Relaxed structures: LaPd2Ge2

Superlattices of LaPd2Ge2 and SrPd2Ge2 were built with (100) interfaces. Each has n planes of La and then n of Sr, and n was varied. Indices refer to the conventional cell of the ordered crystal (I4/mmm). Each stands free: its atoms and lattice relaxed, so the two kinds of layer share one in-plane lattice. The two pure crystals are given unstrained, in the same structure.

SrLaPd4Ge4 (P4/mmm), 1 + 1 superlattice, relaxed in PBE:
{"group": "P4/mmm", "cell": {"a": 4.412, "c": 10.336}, "sites": [["Ge", "2g", 0, 0, 0.3764], ["Ge", "2h", 0.5, 0.5, 0.1287], ["La", "1d", 0.5, 0.5, 0.5], ["Pd", "4i", 0, 0.5, 0.2513], ["Sr", "1a", 0, 0, 0]]}

SrLaPd4Ge4 (Pmmn), 2 + 2 superlattice, relaxed in PBE:
{"group": "Pmmn", "origin": 2, "cell": {"a": 4.438, "b": 10.268, "c": 8.842}, "sites": [["Ge", "4e", 0.25, 0.622, 0.6196], ["Ge", "4e", 0.25, 0.6236, 0.1272], ["La", "2a", 0.25, 0.25, 0.6242], ["Pd", "4e", 0.25, 0.0004, 0.8753], ["Pd", "4e", 0.25, 0.0016, 0.371], ["Sr", "2a", 0.25, 0.25, 0.126]]}
